Relaxed structures from a DFT study of Se on C's site in C (Fd-3m)

They can include metastable forms and reference structures, such as a clean host or a free molecule. Learned potentials proposed many of the starting structures, and made any amorphous part.

A periodic cell (C127Se, charge +2), relaxed in r2SCAN:
128
Lattice="7.1195 -7.1195 0 7.1195 0 7.1195 0 -7.1195 7.1195" pbc="T T T"
C 4.875 -3.985 1.335
C 3.137 -2.245 1.34
C 6.546 -5.66 1.462
C 1.464 -0.575 1.466
C 3.995 -4.892 2.225
C 2.226 -3.125 2.227
C 7.565 -8.495 2.265
C 5.742 -6.675 2.265
C 6.676 -7.565 3.131
C 4.875 -5.78 3.134
C 8.453 -5.786 3.128
C 3.117 -4.005 3.114
C 6.673 -3.983 3.135
C 1.34 -2.246 3.135
C 4.897 -2.225 3.114
C 3.137 -0.45 3.136
C 7.563 -10.234 4.004
C 5.779 -8.456 4.009
C 9.346 -8.457 4.014
C 4.004 -6.675 4.003
C 7.564 -6.674 4.016
C 2.226 -4.891 3.994
C 5.782 -4.892 4.013
C 4.005 -3.115 4.005
C 6.676 -9.341 4.894
C 4.896 -7.563 4.896
C 8.456 -7.566 4.9
C 3.137 -5.78 4.871
C 6.674 -5.783 4.9
C 10.232 -5.786 4.894
C 1.339 -3.984 4.874
C 4.897 -4.005 4.895
C 8.454 -4.006 4.896
C 3.117 -2.224 4.895
C 6.673 -2.244 4.872
C 4.876 -0.446 4.874
C 7.564 -11.974 5.744
C 2.265 -6.669 5.742
C 5.779 -10.226 5.779
C 9.345 -10.223 5.78
C 4.008 -8.457 5.782
C 7.562 -8.453 5.786
C 11.115 -8.455 5.782
C 5.785 -6.675 5.786
C 9.341 -6.673 5.786
C 4.012 -4.893 5.782
C 7.564 -4.896 5.786
C 5.782 -3.122 5.781
C 1.465 -5.652 6.541
C 6.546 -0.57 6.548
C 6.673 -11.106 6.672
C 4.896 -9.343 6.676
C 8.455 -9.339 6.673
C 3.13 -7.564 6.675
C 6.676 -7.563 6.675
C 10.229 -7.565 6.672
C 4.902 -5.783 6.673
C 8.454 -5.785 6.675
C 11.998 -5.782 6.673
C 3.137 -3.982 6.669
C 6.674 -4.01 6.673
C 10.233 -4.006 6.675
C 4.875 -2.245 6.671
C 8.454 -2.239 6.675
Se 7.568 -13.792 7.563
C 5.745 -11.975 7.565
C 9.385 -11.972 7.559
C 4.002 -10.234 7.564
C 7.562 -10.224 7.563
C 11.122 -10.233 7.565
C 2.264 -8.496 7.569
C 5.785 -8.452 7.562
C 9.341 -8.452 7.564
C 12.862 -8.494 7.562
C 4.014 -6.674 7.562
C 7.563 -6.674 7.564
C 11.111 -6.674 7.562
C 5.786 -4.896 7.565
C 9.341 -4.896 7.563
C 7.563 -3.125 7.564
C 8.455 -11.108 8.452
C 6.674 -9.339 8.454
C 10.232 -9.342 8.453
C 4.9 -7.564 8.454
C 8.454 -7.563 8.452
C 11.998 -7.564 8.453
C 3.13 -5.786 8.453
C 6.676 -5.785 8.453
C 10.23 -5.783 8.454
C 4.896 -4.006 8.452
C 8.455 -4.01 8.454
C 6.675 -2.241 8.454
C 11.127 -12.011 9.345
C 5.782 -10.226 9.344
C 9.345 -10.229 9.346
C 12.899 -10.239 9.346
C 4.015 -8.456 9.346
C 7.563 -8.452 9.341
C 11.117 -8.457 9.347
C 5.785 -6.674 9.342
C 9.341 -6.675 9.341
C 7.562 -4.896 9.342
C 9.384 -13.799 9.386
C 7.559 -11.973 9.383
C 10.234 -11.124 10.234
C 8.453 -9.342 10.231
C 12.013 -9.345 10.235
C 6.675 -7.565 10.228
C 10.232 -7.563 10.232
C 4.896 -5.785 10.231
C 8.456 -5.784 10.227
C 6.676 -4.005 10.231
C 11.124 -13.793 11.123
C 9.344 -12.012 11.128
C 12.899 -12.01 11.117
C 7.564 -10.234 11.123
C 11.121 -10.234 11.124
C 5.781 -8.455 11.114
C 9.345 -8.457 11.118
C 7.563 -6.673 11.113
C 12.013 -11.123 12.013
C 10.234 -9.344 12.013
C 8.454 -7.563 11.997
C 6.673 -5.783 11.996
C 12.863 -13.794 12.865
C 11.116 -12.011 12.899
C 9.345 -10.238 12.901
C 7.559 -8.493 12.863

A periodic cell (C127Se), relaxed in r2SCAN:
128
Lattice="7.1195 -7.1195 0 7.1195 0 7.1195 0 -7.1195 7.1195" pbc="T T T"
C 3.117 -2.232 1.335
C 4.868 -3.962 1.35
C 1.431 -0.543 1.438
C 6.549 -5.498 1.594
C 3.993 -4.88 2.239
C 2.217 -3.116 2.23
C 7.563 -8.478 2.255
C 5.757 -6.607 2.287
C 6.677 -7.541 3.128
C 8.458 -5.764 3.141
C 3.105 -4 3.12
C 1.327 -2.239 3.135
C 4.888 -2.216 3.112
C 3.117 -0.439 3.128
C 4.869 -5.762 3.158
C 6.684 -3.952 3.167
C 7.557 -10.232 4.009
C 9.336 -8.454 4.013
C 5.784 -8.443 4.009
C 3.993 -6.663 4.018
C 7.566 -6.661 4.02
C 2.214 -4.891 4.006
C 5.776 -4.875 4.029
C 3.996 -3.112 4.008
C 6.683 -2.271 4.847
C 6.673 -9.336 4.9
C 4.891 -7.556 4.9
C 8.456 -7.557 4.904
C 3.109 -5.785 4.894
C 6.673 -5.775 4.906
C 10.247 -5.783 4.903
C 1.322 -3.99 4.886
C 4.887 -4.006 4.903
C 8.46 -4.004 4.899
C 3.106 -2.224 4.896
C 4.869 -0.454 4.859
C 7.55 -11.989 5.765
C 5.782 -10.224 5.791
C 9.334 -10.229 5.787
C 11.113 -8.462 5.776
C 4.001 -8.449 5.787
C 7.563 -8.447 5.79
C 2.221 -6.673 5.771
C 5.781 -6.669 5.79
C 9.351 -6.671 5.791
C 3.993 -4.894 5.79
C 7.567 -4.894 5.789
C 5.776 -3.133 5.772
C 6.554 -0.697 6.397
C 1.385 -5.703 6.597
C 6.673 -11.103 6.693
C 4.89 -9.336 6.68
C 8.455 -9.334 6.68
C 3.108 -7.561 6.678
C 6.674 -7.558 6.679
C 10.245 -7.561 6.676
C 4.889 -5.782 6.678
C 8.461 -5.782 6.678
C 12.05 -5.798 6.694
C 3.108 -3.998 6.681
C 6.673 -4.011 6.671
C 10.246 -4.007 6.679
C 4.869 -2.261 6.66
C 8.458 -2.245 6.66
C 12.876 -8.51 7.504
Se 7.368 -13.829 7.603
C 9.341 -11.995 7.569
C 5.757 -11.941 7.623
C 3.995 -10.221 7.574
C 7.564 -10.216 7.574
C 11.113 -10.242 7.559
C 2.238 -8.475 7.571
C 5.781 -8.446 7.567
C 9.351 -8.446 7.566
C 3.997 -6.671 7.566
C 7.566 -6.67 7.566
C 11.143 -6.67 7.565
C 5.781 -4.895 7.564
C 9.351 -4.895 7.567
C 7.566 -3.125 7.557
C 12.053 -7.539 8.435
C 6.678 -2.233 8.437
C 8.455 -11.095 8.472
C 6.672 -9.33 8.462
C 10.247 -9.333 8.453
C 4.89 -7.56 8.455
C 8.46 -7.558 8.454
C 3.108 -5.783 8.456
C 6.673 -5.783 8.454
C 10.245 -5.78 8.457
C 4.891 -4.005 8.452
C 8.457 -4.008 8.453
C 11.12 -12.011 9.344
C 9.354 -10.216 9.347
C 12.903 -10.233 9.339
C 3.998 -8.449 9.345
C 7.567 -8.447 9.343
C 11.146 -8.44 9.337
C 5.78 -6.672 9.341
C 9.351 -6.67 9.342
C 7.563 -4.895 9.342
C 9.357 -13.795 9.371
C 7.561 -11.917 9.433
C 5.777 -10.208 9.362
C 10.24 -11.117 10.238
C 8.46 -9.338 10.233
C 12.024 -9.335 10.231
C 6.673 -7.566 10.226
C 10.246 -7.557 10.23
C 4.891 -5.784 10.231
C 8.456 -5.784 10.229
C 6.674 -4.004 10.232
C 11.115 -13.797 11.117
C 9.355 -12.008 11.139
C 12.902 -12.015 11.12
C 7.564 -10.23 11.127
C 11.132 -10.229 11.125
C 5.776 -8.465 11.104
C 9.353 -8.452 11.112
C 7.564 -6.679 11.111
C 12.023 -11.122 12.018
C 10.24 -9.342 12.012
C 8.455 -7.577 11.991
C 6.673 -5.797 11.999
C 12.878 -13.846 12.838
C 7.561 -8.537 12.812
C 11.146 -12.018 12.914
C 9.354 -10.243 12.903

A periodic cell (C127Se, atomic moments summing to 1.2 μB), relaxed in r2SCAN:
128
Lattice="7.1195 -7.1195 0 7.1195 0 7.1195 0 -7.1195 7.1195" pbc="T T T"
C 4.861 -3.965 1.343
C 3.126 -2.237 1.331
C 1.471 -0.549 1.434
C 6.525 -5.554 1.555
C 7.578 -8.472 2.244
C 3.989 -4.883 2.233
C 2.22 -3.117 2.227
C 5.746 -6.63 2.279
C 6.679 -7.546 3.116
C 8.452 -5.775 3.127
C 3.107 -4.001 3.117
C 1.334 -2.237 3.132
C 4.889 -2.218 3.113
C 3.124 -0.437 3.13
C 4.861 -5.771 3.152
C 6.676 -3.964 3.153
C 7.563 -10.232 4.008
C 9.339 -8.452 4.011
C 5.786 -8.447 4.004
C 3.995 -6.666 4.014
C 7.563 -6.665 4.012
C 2.22 -4.89 4.002
C 5.774 -4.881 4.022
C 3.998 -3.112 4.007
C 6.676 -9.338 4.897
C 4.896 -7.558 4.896
C 8.454 -7.559 4.9
C 3.121 -5.785 4.886
C 6.672 -5.778 4.901
C 10.237 -5.781 4.898
C 1.333 -3.988 4.885
C 4.889 -4.005 4.901
C 8.456 -4.003 4.897
C 6.676 -2.257 4.861
C 3.108 -2.221 4.897
C 4.862 -0.45 4.862
C 7.574 -11.991 5.771
C 5.786 -10.229 5.788
C 9.34 -10.225 5.786
C 4.009 -8.451 5.785
C 11.108 -8.457 5.78
C 7.563 -8.449 5.788
C 2.251 -6.664 5.768
C 5.783 -6.67 5.788
C 9.344 -6.67 5.787
C 4.002 -4.891 5.788
C 7.563 -4.892 5.787
C 5.775 -3.127 5.778
C 6.526 -0.667 6.459
C 1.466 -5.677 6.583
C 6.676 -11.114 6.691
C 4.895 -9.34 6.678
C 8.454 -9.336 6.679
C 3.124 -7.562 6.678
C 6.675 -7.559 6.677
C 10.232 -7.561 6.676
C 4.896 -5.78 6.677
C 8.455 -5.782 6.676
C 12.02 -5.792 6.688
C 3.123 -3.987 6.682
C 6.672 -4.007 6.674
C 10.238 -4.004 6.676
C 4.86 -2.258 6.669
C 8.454 -2.237 6.67
C 12.865 -8.507 7.528
Se 7.371 -13.79 7.568
C 5.746 -11.955 7.604
C 9.373 -11.986 7.562
C 3.996 -10.225 7.571
C 7.563 -10.222 7.572
C 11.115 -10.237 7.562
C 2.255 -8.476 7.575
C 5.784 -8.449 7.567
C 9.344 -8.449 7.568
C 4.007 -6.671 7.567
C 7.563 -6.671 7.566
C 11.121 -6.671 7.567
C 5.783 -4.893 7.566
C 9.344 -4.892 7.565
C 7.564 -3.119 7.561
C 12.021 -7.549 8.445
C 6.678 -2.225 8.443
C 8.453 -11.104 8.465
C 6.672 -9.335 8.46
C 10.238 -9.338 8.457
C 4.897 -7.562 8.457
C 8.455 -7.559 8.456
C 3.124 -5.781 8.457
C 6.675 -5.782 8.456
C 10.232 -5.78 8.457
C 4.895 -4.001 8.455
C 8.454 -4.006 8.454
C 11.128 -12.01 9.348
C 9.346 -10.223 9.348
C 12.906 -10.231 9.344
C 4.003 -8.451 9.346
C 7.563 -8.449 9.346
C 11.13 -8.444 9.341
C 5.784 -6.672 9.345
C 9.344 -6.671 9.346
C 7.563 -4.893 9.345
C 9.373 -13.8 9.367
C 7.549 -11.942 9.412
C 5.774 -10.214 9.356
C 10.238 -11.119 10.237
C 8.456 -9.338 10.236
C 12.019 -9.337 10.232
C 6.672 -7.564 10.232
C 10.238 -7.56 10.235
C 4.896 -5.783 10.238
C 8.454 -5.784 10.234
C 6.676 -4.003 10.235
C 11.116 -13.795 11.12
C 9.346 -12.01 11.129
C 12.905 -12.013 11.128
C 7.559 -10.231 11.127
C 11.129 -10.23 11.126
C 5.774 -8.46 11.111
C 9.347 -8.452 11.122
C 7.563 -6.677 11.121
C 12.019 -11.124 12.02
C 10.238 -9.342 12.016
C 8.452 -7.568 12.005
C 6.677 -5.796 12.015
C 7.549 -8.519 12.842
C 12.866 -13.83 12.855
C 11.129 -12.016 12.911
C 9.346 -10.238 12.904

A periodic cell (C127Se, charge -2), relaxed in r2SCAN:
128
Lattice="7.1195 -7.1195 0 7.1195 0 7.1195 0 -7.1195 7.1195" pbc="T T T"
C 4.861 -3.961 1.345
C 3.124 -2.236 1.322
C 1.478 -0.547 1.416
C 6.514 -5.499 1.605
C 7.579 -8.46 2.226
C 3.992 -4.881 2.236
C 2.223 -3.118 2.225
C 5.756 -6.607 2.284
C 6.685 -7.538 3.1
C 8.455 -5.771 3.123
C 3.106 -4.004 3.114
C 1.336 -2.236 3.122
C 4.893 -2.22 3.108
C 3.119 -0.437 3.118
C 4.86 -5.765 3.155
C 6.683 -3.959 3.157
C 7.569 -10.234 4.004
C 9.34 -8.456 4.004
C 5.792 -8.446 3.999
C 3.997 -6.665 4.016
C 7.569 -6.664 4.004
C 2.22 -4.893 4.005
C 5.773 -4.878 4.023
C 3.999 -3.114 4.004
C 6.678 -9.342 4.894
C 4.898 -7.561 4.892
C 8.457 -7.561 4.893
C 3.118 -5.792 4.892
C 6.676 -5.779 4.897
C 10.247 -5.785 4.896
C 1.335 -3.993 4.886
C 4.893 -4.008 4.9
C 8.461 -4.007 4.893
C 6.684 -2.269 4.851
C 3.106 -2.225 4.893
C 4.859 -0.463 4.852
C 7.574 -12.009 5.783
C 5.793 -10.233 5.79
C 9.342 -10.231 5.782
C 4.011 -8.453 5.783
C 7.568 -8.452 5.783
C 11.112 -8.466 5.771
C 2.247 -6.664 5.776
C 5.788 -6.671 5.784
C 9.352 -6.674 5.782
C 4.002 -4.893 5.786
C 7.567 -4.896 5.783
C 5.774 -3.135 5.77
C 6.516 -0.727 6.402
C 1.464 -5.692 6.601
C 6.683 -11.127 6.697
C 4.899 -9.343 6.675
C 8.458 -9.341 6.676
C 3.124 -7.562 6.677
C 6.68 -7.562 6.674
C 10.243 -7.565 6.672
C 4.899 -5.783 6.674
C 8.463 -5.785 6.673
C 12.042 -5.804 6.692
C 3.122 -3.995 6.685
C 6.676 -4.011 6.668
C 10.247 -4.01 6.674
C 4.862 -2.266 6.662
C 8.457 -2.244 6.659
C 12.877 -8.515 7.505
Se 7.281 -13.79 7.562
C 5.756 -11.953 7.621
C 9.37 -11.998 7.558
C 4 -10.226 7.571
C 7.568 -10.226 7.573
C 11.118 -10.243 7.556
C 2.253 -8.471 7.573
C 5.788 -8.452 7.565
C 9.352 -8.453 7.563
C 4.006 -6.675 7.564
C 7.568 -6.674 7.563
C 11.132 -6.673 7.563
C 5.788 -4.896 7.561
C 9.352 -4.895 7.564
C 7.569 -3.12 7.553
C 12.042 -7.542 8.434
C 6.684 -2.22 8.43
C 8.456 -11.104 8.468
C 6.675 -9.337 8.459
C 10.247 -9.338 8.452
C 4.9 -7.566 8.454
C 8.462 -7.562 8.453
C 3.124 -5.788 8.45
C 6.68 -5.785 8.453
C 10.243 -5.783 8.454
C 4.899 -4.005 8.452
C 8.458 -4.007 8.45
C 11.131 -12.015 9.344
C 9.352 -10.222 9.345
C 12.913 -10.234 9.337
C 4.004 -8.456 9.341
C 7.567 -8.452 9.343
C 11.141 -8.443 9.335
C 5.788 -6.677 9.343
C 9.352 -6.673 9.344
C 7.568 -4.896 9.344
C 9.37 -13.808 9.353
C 7.549 -11.932 9.421
C 5.773 -10.212 9.357
C 10.243 -11.122 10.233
C 8.461 -9.341 10.234
C 12.029 -9.338 10.228
C 6.675 -7.569 10.23
C 10.247 -7.562 10.23
C 4.898 -5.787 10.235
C 8.457 -5.787 10.234
C 6.678 -4.006 10.233
C 11.118 -13.802 11.112
C 9.351 -12.014 11.128
C 12.911 -12.021 11.127
C 7.56 -10.233 11.123
C 11.135 -10.233 11.123
C 5.773 -8.469 11.104
C 9.351 -8.453 11.117
C 7.568 -6.684 11.122
C 12.028 -11.129 12.018
C 10.243 -9.345 12.013
C 8.454 -7.577 12.004
C 6.684 -5.809 12.026
C 12.875 -13.858 12.844
C 7.549 -8.536 12.827
C 11.139 -12.024 12.91
C 9.352 -10.245 12.901

A periodic cell (C127Se, charge -1, atomic moments summing to 0.6 μB), relaxed in r2SCAN:
128
Lattice="7.1195 -7.1195 0 7.1195 0 7.1195 0 -7.1195 7.1195" pbc="T T T"
C 3.118 -2.231 1.33
C 4.862 -3.959 1.35
C 1.449 -0.534 1.421
C 6.525 -5.5 1.608
C 7.57 -8.463 2.237
C 3.991 -4.878 2.24
C 2.217 -3.114 2.229
C 5.753 -6.607 2.289
C 6.679 -7.538 3.117
C 8.455 -5.767 3.132
C 3.104 -3.999 3.119
C 1.327 -2.233 3.128
C 4.889 -2.216 3.111
C 3.116 -0.435 3.124
C 4.862 -5.764 3.158
C 6.683 -3.954 3.163
C 7.562 -10.231 4.008
C 9.336 -8.452 4.008
C 5.787 -8.444 4.006
C 3.994 -6.662 4.018
C 7.565 -6.661 4.013
C 2.216 -4.89 4.006
C 5.773 -4.875 4.028
C 3.997 -3.111 4.007
C 6.676 -9.337 4.899
C 4.894 -7.557 4.898
C 8.455 -7.557 4.9
C 3.113 -5.788 4.892
C 6.673 -5.775 4.903
C 10.244 -5.783 4.901
C 1.326 -3.991 4.888
C 4.888 -4.007 4.903
C 8.46 -4.003 4.898
C 6.683 -2.267 4.851
C 3.104 -2.223 4.895
C 4.863 -0.457 4.856
C 7.565 -12 5.778
C 5.787 -10.228 5.793
C 9.336 -10.229 5.786
C 4.006 -8.45 5.786
C 11.11 -8.463 5.774
C 7.565 -8.447 5.79
C 2.237 -6.666 5.774
C 5.783 -6.668 5.789
C 9.35 -6.672 5.789
C 3.997 -4.893 5.79
C 7.565 -4.893 5.788
C 5.773 -3.133 5.771
C 6.527 -0.716 6.403
C 1.437 -5.695 6.599
C 6.677 -11.115 6.698
C 4.894 -9.339 6.68
C 8.456 -9.336 6.68
C 3.116 -7.561 6.679
C 6.675 -7.558 6.678
C 10.243 -7.562 6.675
C 4.893 -5.781 6.678
C 8.46 -5.782 6.677
C 12.044 -5.8 6.696
C 3.115 -3.994 6.684
C 6.673 -4.008 6.671
C 10.245 -4.006 6.679
C 4.862 -2.263 6.662
C 8.456 -2.24 6.663
C 12.873 -8.515 7.505
Se 7.298 -13.792 7.572
C 9.358 -11.995 7.563
C 5.753 -11.945 7.627
C 3.995 -10.222 7.575
C 7.565 -10.221 7.576
C 11.114 -10.241 7.559
C 2.242 -8.469 7.574
C 5.784 -8.448 7.568
C 9.35 -8.447 7.566
C 4.001 -6.671 7.567
C 7.566 -6.67 7.566
C 11.135 -6.671 7.566
C 5.784 -4.893 7.565
C 9.35 -4.894 7.567
C 7.566 -3.12 7.557
C 12.044 -7.541 8.437
C 6.679 -2.225 8.434
C 8.455 -11.101 8.471
C 6.673 -9.333 8.463
C 10.245 -9.335 8.454
C 4.894 -7.561 8.456
C 8.46 -7.56 8.456
C 3.116 -5.782 8.456
C 6.675 -5.783 8.455
C 10.243 -5.779 8.458
C 4.894 -4.003 8.453
C 8.456 -4.005 8.453
C 11.125 -12.011 9.347
C 9.351 -10.219 9.348
C 12.907 -10.232 9.34
C 3.998 -8.45 9.344
C 7.565 -8.449 9.345
C 11.141 -8.44 9.337
C 5.783 -6.673 9.345
C 9.35 -6.67 9.344
C 7.565 -4.894 9.344
C 9.36 -13.798 9.361
C 7.553 -11.926 9.428
C 5.773 -10.209 9.362
C 10.241 -11.117 10.239
C 8.459 -9.339 10.236
C 12.025 -9.335 10.23
C 6.673 -7.567 10.23
C 10.245 -7.558 10.232
C 4.894 -5.785 10.235
C 8.455 -5.785 10.233
C 6.676 -4.004 10.234
C 11.114 -13.798 11.116
C 9.351 -12.01 11.135
C 12.906 -12.017 11.127
C 7.56 -10.231 11.127
C 11.134 -10.23 11.126
C 5.773 -8.466 11.106
C 9.351 -8.451 11.117
C 7.565 -6.68 11.119
C 12.024 -11.125 12.022
C 10.241 -9.344 12.014
C 8.455 -7.575 12
C 6.678 -5.803 12.015
C 12.873 -13.852 12.844
C 7.553 -8.534 12.824
C 11.14 -12.02 12.915
C 9.351 -10.242 12.905

A periodic cell (C127Se, charge +1, atomic moments summing to 0.6 μB), relaxed in r2SCAN:
128
Lattice="7.1195 -7.1195 0 7.1195 0 7.1195 0 -7.1195 7.1195" pbc="T T T"
C 4.87 -3.972 1.338
C 3.13 -2.241 1.333
C 6.543 -5.557 1.531
C 1.467 -0.566 1.454
C 3.994 -4.886 2.229
C 2.224 -3.122 2.226
C 7.573 -8.489 2.259
C 5.753 -6.637 2.269
C 6.679 -7.553 3.123
C 4.87 -5.774 3.144
C 8.455 -5.775 3.133
C 3.111 -4.004 3.116
C 6.679 -3.967 3.15
C 1.337 -2.246 3.134
C 4.892 -2.221 3.11
C 3.129 -0.445 3.132
C 7.561 -10.234 4.005
C 9.342 -8.456 4.013
C 5.784 -8.449 4.005
C 3.997 -6.669 4.01
C 7.565 -6.669 4.014
C 2.22 -4.893 4
C 5.779 -4.884 4.018
C 4.001 -3.114 4.004
C 6.675 -9.339 4.895
C 4.895 -7.559 4.895
C 8.457 -7.561 4.9
C 3.12 -5.786 4.885
C 6.675 -5.779 4.899
C 10.24 -5.784 4.897
C 1.33 -3.99 4.879
C 4.89 -4.007 4.897
C 8.457 -4.005 4.893
C 6.678 -2.259 4.857
C 3.111 -2.226 4.894
C 4.871 -0.448 4.864
C 7.557 -11.985 5.755
C 5.781 -10.225 5.783
C 9.338 -10.228 5.782
C 4.005 -8.453 5.78
C 11.114 -8.459 5.777
C 7.563 -8.449 5.785
C 2.239 -6.673 5.76
C 5.785 -6.671 5.785
C 9.347 -6.672 5.786
C 4 -4.894 5.785
C 7.566 -4.894 5.785
C 5.778 -3.128 5.775
C 6.553 -0.637 6.454
C 1.413 -5.688 6.578
C 6.673 -11.105 6.679
C 4.893 -9.338 6.674
C 8.455 -9.336 6.674
C 3.121 -7.563 6.675
C 6.675 -7.56 6.674
C 10.237 -7.564 6.672
C 4.894 -5.784 6.672
C 8.457 -5.783 6.673
C 12.023 -5.79 6.68
C 3.119 -3.993 6.675
C 6.674 -4.01 6.67
C 10.239 -4.006 6.674
C 4.871 -2.253 6.665
C 8.457 -2.243 6.664
C 12.874 -8.499 7.529
Se 7.462 -13.838 7.607
C 5.75 -11.955 7.588
C 9.358 -11.987 7.564
C 4 -10.229 7.565
C 7.563 -10.219 7.566
C 11.117 -10.239 7.559
C 2.257 -8.488 7.568
C 5.784 -8.449 7.562
C 9.345 -8.448 7.562
C 4.006 -6.673 7.564
C 7.565 -6.672 7.562
C 11.126 -6.67 7.561
C 5.783 -4.896 7.561
C 9.346 -4.896 7.561
C 7.566 -3.124 7.557
C 10.241 -9.337 8.449
C 12.026 -7.55 8.439
C 4.895 -4.005 8.45
C 6.68 -2.235 8.443
C 8.454 -11.1 8.461
C 6.673 -9.334 8.455
C 4.896 -7.564 8.452
C 8.456 -7.561 8.451
C 3.119 -5.785 8.453
C 6.675 -5.784 8.45
C 10.236 -5.781 8.453
C 8.457 -4.009 8.451
C 11.124 -12.011 9.342
C 9.351 -10.222 9.343
C 12.903 -10.235 9.339
C 4.006 -8.454 9.344
C 7.565 -8.45 9.34
C 11.133 -8.446 9.338
C 5.783 -6.673 9.338
C 9.345 -6.672 9.338
C 7.564 -4.896 9.338
C 9.375 -13.798 9.379
C 7.558 -11.941 9.405
C 5.78 -10.217 9.351
C 10.238 -11.119 10.233
C 8.458 -9.34 10.23
C 12.021 -9.338 10.228
C 6.673 -7.565 10.224
C 10.24 -7.559 10.227
C 4.894 -5.784 10.229
C 8.455 -5.784 10.227
C 6.677 -4.005 10.229
C 11.12 -13.795 11.119
C 9.351 -12.01 11.129
C 12.9 -12.011 11.116
C 7.563 -10.232 11.123
C 11.128 -10.23 11.12
C 5.779 -8.461 11.107
C 9.35 -8.454 11.112
C 7.563 -6.677 11.11
C 12.017 -11.122 12.013
C 10.238 -9.344 12.01
C 8.455 -7.571 11.991
C 6.673 -5.788 11.994
C 12.872 -13.817 12.847
C 7.559 -8.517 12.831
C 11.131 -12.014 12.905
C 9.349 -10.242 12.899
